Relaxed structures from a DFT study of As on Ca's site in CaF2 (Fm-3m)

They can include metastable forms and reference structures, such as a clean host or a free molecule. Learned potentials proposed many of the starting structures, and made any amorphous part.

A periodic cell (AsCa38F78, charge +2, atomic moments summing to 0.9 μB), relaxed in r2SCAN:
117
Lattice="-8.1575 5.4383 8.1575 -8.1575 -8.1575 5.4383 8.1575 5.4383 8.1575" pbc="T T T"
F -1.244 -1.004 1.273
Ca -2.769 0.101 2.774
F 1.353 1.365 3.931
F -1.369 -1.366 4.001
F -4.059 -4.047 4.051
F -4.077 -1.326 4.088
F -4.104 1.404 4.116
F -1.377 1.388 4.131
Ca -5.411 -5.389 5.348
Ca -2.724 -2.709 5.448
Ca -5.439 -0.011 5.437
Ca -0.016 0.006 5.405
Ca 2.698 2.722 5.401
Ca -2.735 2.755 5.458
F -7.039 -7.215 6.523
F 1.344 1.363 6.719
F -6.803 -4.215 6.785
F -4.084 -4.077 6.772
F -6.803 -1.358 6.797
F -4.078 -1.364 6.803
F -1.347 -1.366 6.802
F -4.063 1.332 6.809
F -1.363 1.359 6.799
F -6.795 1.468 6.802
F -4.189 4.072 6.806
F -1.382 4.093 6.806
F 1.402 4.084 6.79
F 4.182 4.064 6.778
F -6.919 4.461 6.908
Ca -5.458 -2.731 8.136
Ca 0.003 2.727 8.129
Ca -8.241 -5.385 8.189
Ca -8.147 0.019 8.164
Ca -2.688 -0.018 8.157
Ca -5.349 2.612 8.171
As -8.161 5.149 8.164
Ca -2.743 5.429 8.153
Ca 2.743 5.443 8.167
F -7.101 3.925 9.206
F -6.82 -4.069 9.51
F -4.096 -4.084 9.494
F -9.534 -4.036 9.534
F -4.08 -1.383 9.51
F -9.5 -1.292 9.526
F -6.786 -1.347 9.517
F -4.041 1.32 9.528
F -1.328 1.353 9.51
F 1.385 1.379 9.47
F -9.508 1.491 9.524
F -4.183 4.047 9.53
F -1.4 4.059 9.508
F 1.384 4.082 9.499
F 4.179 4.085 9.515
F -1.351 -1.369 9.619
F -6.761 1.364 9.562
Ca -2.776 -2.721 10.816
Ca 0.088 0.039 10.825
Ca -0.014 5.399 10.85
Ca -8.147 -2.698 10.89
Ca -10.86 0.018 10.882
Ca -5.415 -0.022 10.903
Ca -2.701 2.668 10.89
Ca 2.736 2.753 10.863
Ca -5.377 5.431 10.924
Ca -8.152 2.621 10.977
F -6.791 4.069 12.116
F -9.491 -1.358 12.246
F -3.945 -1.362 12.242
F -12.176 -1.349 12.229
F -1.35 1.19 12.233
F 1.366 1.441 12.208
F -1.361 4.007 12.233
F -4.074 4.062 12.23
F 1.358 4.097 12.228
F -4.082 6.788 12.228
F -1.373 6.758 12.201
F 1.347 6.77 12.226
F -6.744 -1.367 12.256
F -9.513 1.341 12.283
F -6.797 1.332 12.284
F -4.08 1.353 12.259
F -1.094 -1.782 12.478
Ca -0.013 8.049 13.508
Ca -8.159 -0.032 13.641
Ca -5.434 2.705 13.608
Ca 0.004 2.71 13.593
Ca -2.715 5.406 13.585
Ca -2.748 0.038 13.68
F -12.367 -1.356 14.94
F -6.816 4.076 14.884
F -4.086 4.082 14.941
F -4.102 6.793 14.919
F -1.385 6.806 14.935
F -9.583 -1.376 14.955
F -6.822 -1.37 14.972
F -4.138 -1.344 14.977
F -9.525 1.353 15.009
F -6.808 1.36 15.008
F -4.091 1.374 14.985
F -1.367 1.439 14.965
F -1.341 4.116 14.959
F -1.451 -1.222 15.051
F -1.054 9.361 15.274
Ca -10.906 -0.007 16.298
Ca -5.455 0.018 16.344
Ca -8.159 2.712 16.329
Ca -2.717 2.766 16.321
Ca -5.456 5.445 16.262
Ca -2.808 8.061 16.308
F -6.792 4.08 17.588
F -4.081 1.404 17.681
F -4.063 4.134 17.653
F -4.09 6.791 17.664
F -9.54 1.332 17.789
F -6.809 1.351 17.78
Ca -5.391 2.818 18.977
F -6.682 4.236 20.267

A periodic cell (AsCa38F78, charge -5), relaxed in r2SCAN:
117
Lattice="-8.1575 5.4383 8.1575 -8.1575 -8.1575 5.4383 8.1575 5.4383 8.1575" pbc="T T T"
F -1.565 -1.575 1.551
Ca -2.712 -0.014 2.68
F -4.029 -4.063 4.068
F -1.337 -1.352 4.098
F -4.103 -1.343 4.087
F -4.072 1.358 4.075
F -1.365 1.354 4.168
F 1.377 1.352 4.16
Ca -5.524 -5.521 5.334
Ca -2.741 -2.708 5.382
Ca 0.011 0.022 5.426
Ca -5.464 0.078 5.455
Ca -2.771 2.743 5.455
Ca 2.808 2.736 5.458
F -5.965 3.236 5.914
F -4.105 -4.101 6.74
F -1.39 -1.329 6.676
F -6.839 -4.044 6.84
F -6.785 -1.387 6.809
F -4.087 -1.369 6.769
F -4.026 1.325 6.803
F -1.345 1.372 6.811
F 1.381 1.375 6.82
F -1.313 4.072 6.803
F 1.325 4.076 6.805
F -6.782 1.182 6.94
F -3.914 4.104 6.909
F 3.915 4.117 6.908
F -6.589 -6.627 7.007
Ca -8.153 -5.48 8.133
Ca -5.449 -2.759 8.117
Ca -5.477 2.76 8.071
Ca -8.144 -0.051 8.219
Ca -2.727 0 8.203
Ca 0.015 2.715 8.157
Ca -2.666 5.431 8.204
Ca 2.674 5.436 8.212
F -1.324 -1.403 9.211
F -4.131 -4.069 9.442
F -4.143 -1.398 9.429
F -1.338 1.416 9.449
F -9.514 -4.104 9.522
F -6.802 -4.114 9.548
F -9.527 -1.434 9.536
F -6.791 -1.437 9.533
F -9.527 1.254 9.503
F -4.103 1.389 9.484
F 1.342 1.404 9.493
F -1.308 4.084 9.546
F 1.327 4.081 9.547
F 3.992 4.08 9.55
F -6.793 1.243 9.562
F -3.966 4.068 9.563
F -6.588 3.877 9.666
Ca -2.592 -2.707 10.815
Ca -0.04 -0.165 10.82
Ca -8.146 2.72 10.802
Ca -5.435 5.415 10.838
Ca -8.152 -2.754 10.87
Ca -10.949 -0.034 10.863
Ca -5.328 -0.033 10.88
Ca -2.675 2.638 10.895
Ca 2.709 2.666 10.893
Ca 0.007 5.466 10.896
F -2.39 -0.352 11.148
F -9.478 -1.371 12.216
F -6.827 -1.365 12.217
F -9.508 1.348 12.164
F -6.765 1.353 12.189
F -6.801 4.083 12.244
F -4.033 4.092 12.248
F 1.36 4.165 12.243
F -4.086 6.783 12.23
F -1.345 6.787 12.172
F 1.339 6.815 12.212
F -12.099 -1.427 12.328
F -4.215 -1.438 12.328
F -4.075 1.389 12.262
F -1.232 1.474 12.288
F -1.359 4.126 12.259
F 1.398 1.567 12.391
Ca -2.575 -0.145 13.439
Ca -8.15 0.011 13.522
Ca -5.399 2.732 13.551
Ca 0.003 2.766 13.638
Ca -2.676 5.538 13.616
Ca -0.04 8.368 13.563
F -2.341 8.576 13.932
F -9.543 1.349 14.784
F -6.777 1.354 14.8
F -6.758 4.109 14.834
F -9.475 -1.334 14.938
F -6.835 -1.333 14.948
F -4.069 1.345 14.924
F -1.359 1.409 14.946
F -4.061 4.08 14.941
F -12.154 -1.385 14.969
F -4.153 -1.374 14.971
F -1.374 4.083 14.984
F -1.236 6.697 15.021
F -4.089 6.757 14.991
F -1.564 -1.171 15.187
Ca -8.156 2.722 16.13
Ca -2.628 8.256 16.189
Ca -10.894 0.005 16.319
Ca -5.425 0.013 16.321
Ca -2.73 2.678 16.288
Ca -5.428 5.441 16.363
F -9.49 1.404 17.351
F -6.828 1.412 17.374
F -6.848 4.048 17.38
F -4.053 4.044 17.625
F -4.057 6.824 17.649
F -4.055 1.373 17.653
Ca -5.646 2.739 19.017
F -5.92 4.997 19.441
As -8.279 2.781 20.548

A periodic cell (AsCa38F78, charge -4, atomic moments summing to 0.5 μB), relaxed in r2SCAN:
117
Lattice="-8.1575 5.4383 8.1575 -8.1575 -8.1575 5.4383 8.1575 5.4383 8.1575" pbc="T T T"
F -1.59 -1.644 1.624
Ca -2.701 -0.009 2.653
F -4.028 -4.079 4.049
F -4.069 -1.352 4.064
F -1.304 -1.342 4.125
F 1.389 1.349 4.115
F -4.055 1.366 4.069
F -1.324 1.344 4.178
Ca -5.424 -5.443 5.423
Ca -2.694 -2.697 5.388
Ca -5.422 0.048 5.431
Ca 0.033 0.011 5.433
Ca -2.696 2.71 5.442
Ca 2.8 2.71 5.428
F -6.447 3.759 6.489
F -1.344 -1.343 6.726
F -4.045 -4.06 6.751
F -6.785 -4.05 6.794
F -6.774 -1.369 6.774
F -4.057 -1.351 6.754
F -6.735 1.244 6.847
F -4.021 1.35 6.794
F -1.33 1.355 6.83
F 1.384 1.366 6.818
F -3.947 4.089 6.82
F -1.322 4.066 6.809
F 1.299 4.06 6.791
F 3.854 4.137 6.826
F -6.657 -6.678 6.892
Ca -8.133 -5.462 8.128
Ca -5.466 -2.727 8.086
Ca -5.428 2.722 8.145
Ca -8.114 -0.018 8.174
Ca -2.69 -0.007 8.219
Ca 0.028 2.699 8.171
Ca -2.676 5.437 8.168
Ca 2.646 5.434 8.189
F -1.296 -1.43 9.275
F -4.177 -4.065 9.383
F -4.175 -1.383 9.386
F -9.509 -4.102 9.522
F -6.802 -4.094 9.52
F -9.507 -1.425 9.506
F -6.794 -1.405 9.516
F -9.458 1.247 9.506
F -6.747 1.285 9.53
F 1.375 1.336 9.538
F -4.063 1.388 9.491
F -1.3 1.405 9.479
F -3.991 4.069 9.53
F -1.325 4.085 9.536
F 1.323 4.064 9.539
F 3.984 4.09 9.502
F -6.665 3.95 9.586
Ca -2.827 -2.728 10.748
Ca -10.857 0.002 10.837
Ca -8.123 2.72 10.819
Ca -5.447 5.422 10.812
Ca -8.148 -2.744 10.863
Ca -0.128 -0.185 10.895
Ca -5.342 -0.005 10.873
Ca -2.665 2.634 10.911
Ca 2.738 2.699 10.865
Ca 0.016 5.459 10.893
F -2.485 -0.32 11.089
F -12.102 -1.383 12.244
F -9.481 -1.365 12.212
F -6.858 -1.358 12.216
F -9.491 1.36 12.19
F -6.763 1.357 12.21
F -6.766 4.078 12.244
F -4.023 4.096 12.236
F -1.342 4.105 12.247
F 1.39 4.156 12.224
F -4.089 6.767 12.191
F -1.305 6.771 12.171
F 1.372 6.852 12.25
F -4.297 -1.429 12.276
F -4.088 1.403 12.269
F -1.23 1.415 12.309
F 1.428 1.508 12.299
As -0.887 -2.704 12.631
Ca -2.651 -0.19 13.438
Ca -8.149 0.012 13.544
Ca -5.378 2.737 13.57
Ca 0.027 2.753 13.598
Ca -2.673 5.562 13.613
Ca -0.124 8.354 13.608
F -2.492 8.463 13.79
F -9.502 1.359 14.832
F -12.162 -1.359 14.943
F -4.179 -1.379 14.947
F -9.487 -1.343 14.936
F -4.047 1.346 14.942
F -6.755 1.354 14.861
F -6.737 4.101 14.892
F -6.843 -1.337 14.962
F -1.303 1.458 14.958
F -4.038 4.081 14.95
F -1.347 4.12 14.952
F -4.107 6.75 14.99
F -1.224 6.765 15.028
F -1.599 -1.08 15.249
Ca -2.658 8.342 16.148
Ca -8.1 2.723 16.199
Ca -10.86 0.004 16.348
Ca -5.414 0.011 16.302
Ca -2.697 2.688 16.275
Ca -5.415 5.442 16.343
F -9.457 1.419 17.405
F -6.774 1.394 17.525
F -6.784 4.059 17.54
F -4.053 1.357 17.674
F -4.049 4.07 17.653
F -4.045 6.814 17.658
Ca -5.465 2.722 19.023
F -6.434 4.427 20.071

A periodic cell (AsCa19F40, charge +3), relaxed in r2SCAN:
60
Lattice="-2.7192 5.4383 8.1575 8.1575 5.4383 2.7192 -8.1575 5.4383 -2.7192" pbc="T T T"
F -4.299 4.083 -1.289
F -4.212 6.829 -1.26
Ca -2.853 2.874 0.048
Ca -0.004 5.433 0.035
As -0.177 0.224 0.139
Ca -5.386 5.464 0.146
Ca -2.775 8.087 0.092
F 0.986 9.948 0.843
F 0.999 1.395 1.083
F -1.315 9.893 1.097
F -6.803 6.819 1.25
F -1.366 4.064 1.371
F 1.453 4.117 1.393
F 1.413 6.931 1.395
F -4.001 9.523 1.39
F -4.098 4.131 1.497
F -4.06 6.794 1.469
F -1.361 6.863 1.475
Ca 2.814 5.479 2.744
Ca -5.415 8.181 2.749
Ca 0.021 2.849 2.795
Ca -2.823 10.909 2.809
Ca -2.718 5.447 2.854
Ca 0.017 7.999 2.883
F -9.211 9.138 3.84
F 1.363 9.481 3.943
F -1.346 4.108 4.041
F -1.379 9.498 3.951
F -1.363 12.248 4.004
F 1.441 4.083 4.096
F 1.427 6.742 4.136
F 6.923 6.686 4.065
F 4.158 6.854 4.109
F -4.077 9.554 4.117
F -4.143 12.231 4.133
F -4.074 6.823 4.236
F -6.675 9.503 4.154
F -1.325 6.803 4.313
Ca -0.007 10.841 5.348
Ca -2.751 8.262 5.389
Ca -2.63 13.521 5.435
Ca 0.07 5.309 5.481
Ca 2.707 8.139 5.497
Ca -5.505 10.921 5.487
F 1.375 12.19 6.699
F -1.368 9.298 6.801
F -4.164 9.524 6.813
F 1.345 9.537 6.75
F -1.366 11.998 6.781
F 1.207 6.814 6.856
F -4.116 12.366 6.864
F 4.081 9.486 6.976
F -1.684 6.159 7.054
F -3.908 6.793 7.234
Ca 2.669 10.879 8.063
Ca 0.078 13.489 8.067
Ca 0.098 8.269 8.199
F 1.574 9.515 9.524
F 1.514 12.25 9.491
F 4.675 9.947 9.754

A periodic cell (AsCa38F78, charge -3), relaxed in r2SCAN:
117
Lattice="-8.1575 5.4383 8.1575 -8.1575 -8.1575 5.4383 8.1575 5.4383 8.1575" pbc="T T T"
F -1.59 -1.616 1.64
Ca -2.727 -0.026 2.711
F -4.072 -4.073 4.079
F -4.095 -1.359 4.096
F -4.085 1.359 4.078
F -1.344 -1.346 4.177
F -1.358 1.348 4.152
F 1.359 1.347 4.177
Ca -5.454 -5.457 5.448
Ca -2.718 -2.713 5.422
Ca -5.456 0.021 5.447
Ca -2.714 2.715 5.445
Ca 0.007 0.007 5.463
Ca 2.743 2.726 5.455
F -6.55 3.847 6.626
F -4.074 -4.07 6.789
F -6.81 -4.018 6.809
F -6.791 -1.379 6.794
F -4.083 -1.354 6.788
F -1.375 -1.344 6.817
F -6.778 1.281 6.819
F -4.065 1.356 6.79
F -1.353 1.366 6.831
F 1.369 1.372 6.849
F -3.982 4.075 6.809
F -1.332 4.06 6.804
F 1.307 4.078 6.813
F 3.901 4.134 6.836
F -6.568 -6.611 7.03
Ca -8.136 -5.47 8.139
Ca -5.432 -2.735 8.152
Ca -8.139 -0.042 8.168
Ca -2.737 0.019 8.164
Ca -5.446 2.733 8.168
Ca 0.009 2.71 8.194
Ca -2.673 5.43 8.161
F -9.512 -4.099 9.521
F -6.798 -4.095 9.529
F -4.106 -4.086 9.492
F -9.515 -1.419 9.526
F -6.794 -1.411 9.525
F -4.111 -1.36 9.492
F -1.447 -1.261 9.479
F -9.494 1.259 9.508
F -6.791 1.281 9.517
F -4.07 1.36 9.526
F -1.358 1.389 9.527
F 1.367 1.367 9.538
F -3.998 4.076 9.522
F -1.324 4.091 9.54
F 1.335 4.097 9.532
F 3.983 4.101 9.531
F -6.633 3.919 9.667
Ca -8.143 2.729 10.85
Ca -2.659 -2.766 10.881
Ca -8.149 -2.746 10.878
Ca 0.023 -0.114 10.931
Ca -10.877 -0.011 10.872
Ca -5.432 -0.004 10.864
Ca -2.707 2.725 10.883
Ca 2.708 2.714 10.887
Ca -5.445 5.425 10.861
Ca 0.007 5.468 10.894
F -9.439 -1.367 12.226
F -6.795 -1.353 12.229
F -4.113 -1.308 12.196
F -9.518 1.358 12.204
F -6.784 1.359 12.226
F -4.09 1.383 12.235
F -1.394 1.371 12.216
F -1.356 4.098 12.247
F 1.355 4.139 12.238
F -4.074 6.794 12.244
F -1.345 6.797 12.219
F 1.362 6.835 12.24
F -12.055 -1.395 12.271
F 1.331 1.494 12.273
F -6.8 4.084 12.279
F -4.052 4.09 12.252
As -0.74 -2.133 13.054
Ca -5.45 -2.691 13.601
Ca -8.154 0.02 13.572
Ca -2.715 -0.025 13.588
Ca -5.432 2.742 13.584
Ca -0.019 2.715 13.599
Ca -2.688 5.492 13.623
Ca -0.007 8.291 13.582
F -2.047 8.798 14.247
F -9.519 1.366 14.843
F -12.151 -1.384 14.949
F -9.48 -1.348 14.949
F -6.796 1.377 14.906
F -6.778 4.098 14.911
F -6.819 -1.334 14.955
F -4.149 -1.344 14.955
F -4.09 1.38 14.957
F -1.365 1.388 14.957
F -1.369 4.037 14.962
F -4.066 4.089 14.958
F -1.275 6.651 15.011
F -4.08 6.795 14.974
F -1.529 -1.227 15.16
Ca -10.882 -0.009 16.303
Ca -5.439 0.01 16.304
Ca -2.718 2.705 16.314
Ca -8.166 2.755 16.307
Ca -5.42 5.448 16.332
Ca -2.693 8.232 16.296
F -9.52 1.377 17.404
F -6.766 1.368 17.548
F -6.802 4.096 17.498
F -4.061 1.346 17.671
F -4.064 4.066 17.661
F -4.066 6.813 17.679
Ca -5.492 2.697 19.023
F -8.367 2.758 19.289
F -6.254 4.528 19.932

A periodic cell (AsCa38F78, charge -3), relaxed in r2SCAN:
117
Lattice="-8.1575 5.4383 8.1575 -8.1575 -8.1575 5.4383 8.1575 5.4383 8.1575" pbc="T T T"
F -2.214 -2.245 2.226
Ca -2.727 -0.078 2.618
F -4.07 -4.09 4.078
F -4.101 -1.349 4.097
F -4.062 1.352 4.069
F -1.338 1.363 4.124
F -1.257 -1.282 4.203
F 1.378 1.361 4.156
Ca -5.456 -5.472 5.426
Ca -2.686 -2.69 5.373
Ca -5.398 0.01 5.439
Ca -2.71 2.69 5.437
Ca 2.744 2.716 5.442
Ca 0.026 0.027 5.477
F -6.638 3.919 6.622
F -4.056 -4.073 6.778
F -6.783 -4.027 6.801
F -6.742 -1.362 6.793
F -4.04 -1.362 6.792
F -1.347 -1.357 6.814
F -6.781 1.296 6.776
F -4.051 1.342 6.81
F -1.351 1.356 6.83
F 1.386 1.372 6.846
F -4.008 4.072 6.795
F -1.339 4.063 6.803
F 1.327 4.065 6.785
F 3.999 4.061 6.775
F -6.636 -6.644 6.963
Ca -5.411 -2.74 8.138
Ca -8.129 -0.038 8.123
Ca -8.117 -5.442 8.163
Ca -2.683 -0.033 8.242
Ca -5.46 2.749 8.151
Ca 0.007 2.713 8.174
Ca -2.707 5.43 8.155
Ca 2.657 5.43 8.152
F -1.258 -1.477 9.423
F -9.436 1.193 9.425
F -9.506 -4.101 9.536
F -6.772 -4.079 9.525
F -4.059 -4.074 9.51
F -9.513 -1.426 9.505
F -6.798 -1.404 9.502
F -4.131 -1.382 9.46
F -6.784 1.285 9.478
F 1.346 1.331 9.545
F -4.075 1.374 9.498
F -1.315 1.394 9.495
F -4.016 4.072 9.517
F -1.367 4.078 9.526
F 1.264 4.065 9.533
F 3.832 4.098 9.485
F -6.645 3.897 9.678
Ca -10.861 0.031 10.845
Ca -5.426 0.012 10.848
Ca -8.197 2.732 10.839
Ca -5.458 5.425 10.842
Ca -8.163 -2.731 10.864
Ca -2.755 -2.606 10.948
Ca -0.073 -0.045 10.925
Ca -2.699 2.657 10.9
Ca 2.724 2.698 10.885
Ca -0.011 5.438 10.88
F -2.374 -0.344 11.221
F -12.164 -1.373 12.231
F -9.521 -1.374 12.216
F -6.894 -1.355 12.209
F -9.492 1.322 12.236
F -6.814 1.37 12.202
F -4.14 1.411 12.248
F -4.052 4.09 12.238
F -1.354 4.114 12.242
F 1.371 4.121 12.238
F -4.066 6.807 12.231
F -1.354 6.792 12.215
F 1.384 6.792 12.215
F -4.341 -1.387 12.253
F 1.368 1.432 12.265
F -1.273 1.482 12.341
F -6.779 4.099 12.289
As -1.178 -2.669 13.539
Ca -2.754 -0.072 13.477
Ca -8.157 -0.005 13.567
Ca -5.44 2.739 13.576
Ca 0.033 2.753 13.62
Ca -2.709 5.459 13.601
Ca 0.04 8.161 13.57
F -1.48 9.353 14.721
F -12.168 -1.371 14.942
F -9.496 -1.357 14.944
F -6.775 1.341 14.895
F -9.509 1.356 14.896
F -4.067 1.366 14.935
F -6.773 4.079 14.947
F -1.353 4.088 14.948
F -1.331 6.77 14.932
F -6.832 -1.359 14.953
F -4.158 -1.345 14.959
F -1.324 1.421 14.986
F -4.068 4.077 14.954
F -4.066 6.79 14.957
F -1.48 -1.145 15.123
Ca -10.867 0.013 16.301
Ca -5.414 -0.004 16.294
Ca -8.128 2.682 16.268
Ca -2.707 2.693 16.301
Ca -5.435 5.426 16.335
Ca -2.731 8.242 16.377
F -9.48 1.322 17.582
F -6.767 1.351 17.582
F -6.784 4.051 17.603
F -4.058 1.342 17.667
F -4.056 4.062 17.66
F -4.109 6.763 17.655
Ca -5.455 2.722 19.049
F -6.614 4.27 20.192

A periodic cell (AsCa19F40, charge -2, atomic moments summing to 0.5 μB), relaxed in r2SCAN:
60
Lattice="-2.7192 5.4383 8.1575 8.1575 5.4383 2.7192 -8.1575 5.4383 -2.7192" pbc="T T T"
F -4.085 6.787 -1.321
F -6.788 6.935 -1.214
Ca -2.713 2.686 0.032
Ca -5.457 5.442 0.045
Ca -2.732 8.198 0.032
Ca -0.06 5.47 0.082
F -4.129 4.057 1.357
F -1.415 4.11 1.386
F 1.29 4.07 1.44
F 4.002 4.081 1.403
F 1.295 6.723 1.397
F -6.826 6.819 1.434
F -4.124 6.81 1.375
F -1.419 6.778 1.374
F 4.011 6.785 1.413
F -4.176 9.528 1.393
F -1.534 9.36 1.563
F 1.633 9.177 1.772
Ca -2.793 5.421 2.707
Ca 2.661 5.416 2.74
Ca -2.72 10.886 2.721
Ca -0.07 2.746 2.802
Ca -5.48 8.169 2.767
Ca -0.072 8.171 2.837
F -1.498 6.718 4.007
F -9.523 9.495 3.976
F -1.418 4.096 4.096
F -4.132 6.787 4.051
F 1.362 6.79 4.07
F 4.008 6.789 4.104
F -6.829 9.518 4.128
F -4.088 9.492 4.117
F -4.04 12.228 4.094
F 1.292 4.111 4.163
F -1.419 9.61 4.161
F 1.327 9.592 4.231
F -1.356 12.245 4.19
F 6.663 6.937 4.254
Ca -0.007 5.575 5.495
Ca -2.653 8.164 5.49
Ca 2.656 8.159 5.467
Ca -5.399 10.841 5.498
Ca -0.04 10.87 5.545
Ca -2.774 13.599 5.454
F -0.363 7.831 5.823
F -4.209 6.962 6.673
F -6.716 9.517 6.824
F -4.039 9.538 6.847
F 4.047 9.509 6.766
F -4.097 12.218 6.83
F 1.541 6.737 6.89
F 1.397 9.567 6.9
F -1.399 12.305 6.873
F 1.322 12.256 6.868
F -1.421 9.661 6.973
As -1.91 5.67 7.996
Ca 0.016 8.144 8.103
Ca 2.731 10.899 8.221
Ca -0.025 13.601 8.234
F 3.937 9.408 9.414

A periodic cell (AsCa38F78, charge -2, atomic moments summing to 0.5 μB), relaxed in r2SCAN:
117
Lattice="-8.1575 5.4383 8.1575 -8.1575 -8.1575 5.4383 8.1575 5.4383 8.1575" pbc="T T T"
F -1.496 -1.518 1.532
Ca -2.683 0.008 2.699
F -4.003 -3.998 4.104
F -4.083 -1.333 4.094
F -1.342 -1.338 4.145
F -4.079 1.386 4.091
F 1.365 1.371 4.095
F -1.353 1.376 4.159
Ca -5.402 -5.426 5.312
Ca -2.701 -2.683 5.444
Ca -5.43 0.02 5.443
Ca 0.01 0.019 5.473
Ca -2.73 2.731 5.456
Ca 2.724 2.72 5.458
F -4.079 -4.068 6.787
F -6.803 -4.029 6.826
F -4.075 -1.353 6.809
F -6.784 -1.327 6.814
F -1.359 -1.347 6.808
F -4.065 1.348 6.813
F -6.797 1.376 6.795
F -1.361 1.375 6.843
F 1.369 1.37 6.82
F -4.066 4.075 6.808
F -1.349 4.08 6.807
F 1.347 4.083 6.811
F 4.033 4.091 6.81
F -6.743 -6.632 6.878
Ca -8.188 -5.417 8.175
Ca -5.433 -2.73 8.16
Ca -8.159 -0.011 8.166
Ca -2.701 -0.006 8.189
Ca -5.414 2.716 8.179
Ca 0.001 2.733 8.169
Ca -2.672 5.422 8.192
Ca 2.715 5.443 8.177
F -9.529 -4.068 9.539
F -6.798 -4.085 9.544
F -4.083 -4.08 9.517
F -9.504 -1.383 9.533
F -6.789 -1.405 9.524
F -4.083 -1.356 9.521
F -1.358 -1.371 9.47
F -6.799 1.239 9.491
F -9.505 1.292 9.513
F -4.058 1.36 9.531
F -1.342 1.355 9.549
F 1.33 1.422 9.479
F -3.95 4.089 9.525
F -1.303 4.073 9.546
F 1.354 4.098 9.538
F 4.027 4.095 9.525
F -6.442 3.715 9.885
Ca -8.148 -2.717 10.885
Ca -2.685 -2.701 10.904
Ca -10.902 0.011 10.88
Ca -5.432 -0.002 10.884
Ca 0.097 -0.002 10.908
Ca -8.164 2.721 10.879
Ca -2.697 2.717 10.903
Ca 2.718 2.68 10.891
Ca -5.423 5.43 10.889
Ca 0.014 5.452 10.894
F -1.474 -1.18 12.082
F -9.445 -1.358 12.241
F -6.792 -1.357 12.243
F -9.505 1.358 12.242
F -6.787 1.361 12.239
F -4.077 1.369 12.248
F 1.368 4.129 12.249
F -1.377 6.803 12.229
F 1.361 6.809 12.24
F -12.031 -1.408 12.304
F -4.115 -1.363 12.253
F -1.35 1.439 12.27
F 1.29 1.509 12.343
F -6.811 4.116 12.349
F -4.067 4.087 12.253
F -1.363 4.127 12.259
F -4.075 6.805 12.255
As -15.45 -2.478 13.374
Ca -8.149 0.005 13.586
Ca -2.685 -0.014 13.598
Ca -5.442 2.738 13.599
Ca -0.015 2.775 13.639
Ca -2.733 5.457 13.62
Ca -0.036 8.169 13.576
F -1.467 9.407 14.813
F 1.406 9.466 14.812
F -9.529 1.348 14.919
F -6.793 1.359 14.932
F -12.224 -1.353 14.969
F -9.502 -1.353 14.968
F -6.815 -1.344 14.965
F -4.126 -1.349 14.963
F -4.078 1.375 14.963
F -1.355 1.427 14.972
F -6.788 4.088 14.978
F -4.088 4.09 14.96
F -1.381 4.102 14.976
F -4.085 6.797 14.974
F -1.351 6.759 14.956
F -1.468 -1.209 15.092
Ca -10.895 0.006 16.302
Ca -5.435 0.019 16.325
Ca -8.176 2.694 16.284
Ca -2.715 2.717 16.311
Ca -2.679 8.203 16.322
Ca -5.45 5.435 16.401
F -9.529 1.358 17.604
F -6.801 1.35 17.638
F -6.887 3.987 17.58
F -4.007 4.07 17.618
F -4.079 1.384 17.688
F -4.051 6.831 17.666
Ca -5.403 2.861 19.049
F -5.731 5.154 19.339

A periodic cell (AsCa19F40, charge -2, atomic moments summing to 0.5 μB), relaxed in r2SCAN:
60
Lattice="-2.7192 5.4383 8.1575 8.1575 5.4383 2.7192 -8.1575 5.4383 -2.7192" pbc="T T T"
F -6.615 7.042 -1.127
Ca -2.776 2.775 0.013
Ca -5.467 5.486 -0.034
Ca -0.026 5.461 0.021
Ca -2.722 8.225 0.03
F -4.11 4.149 1.345
F -1.405 4.145 1.299
F 1.32 4.163 1.338
F -4.109 6.86 1.312
F 4.018 4.128 1.399
F -6.822 6.786 1.442
F -1.391 6.801 1.361
F 1.274 6.821 1.382
F 3.91 6.787 1.402
F -4.166 9.585 1.357
F -1.52 9.421 1.5
F 1.522 9.417 1.502
Ca -0.043 2.708 2.683
Ca -2.734 5.496 2.696
Ca 2.646 5.469 2.724
Ca -5.479 8.206 2.704
Ca -0.015 8.251 2.693
Ca -2.699 10.923 2.684
F -8.972 8.972 3.596
F -1.387 4.144 3.908
F -4.104 6.822 3.922
F 1.321 4.07 4.035
F -4.043 9.554 4.035
F 1.324 6.829 4.084
F 3.988 6.843 4.072
F -1.332 6.886 4.093
F 1.339 9.547 4.136
F -1.374 9.581 4.132
F -6.643 9.654 4.068
F -4.012 12.297 4.06
F -1.355 12.272 4.135
F 6.608 6.986 4.191
Ca 0.005 5.403 5.38
Ca -2.806 8.154 5.38
Ca 2.719 8.215 5.419
Ca -5.372 10.954 5.428
Ca -2.707 13.695 5.414
Ca -0.029 10.89 5.467
F -4.614 7.292 6.392
F 4.045 9.559 6.745
F 1.514 6.928 6.793
F -1.345 9.248 6.793
F -6.731 9.579 6.776
F 1.339 9.589 6.824
F -4.003 9.687 6.763
F -6.693 12.257 6.806
F 1.346 12.308 6.813
F -4.022 12.351 6.807
F -1.355 12.039 6.873
As -2.606 5.562 7.188
F -0.769 6.317 7.293
Ca 2.674 10.951 8.113
Ca 0.067 8.176 8.244
Ca 0.011 13.63 8.193
F 3.846 9.504 9.41
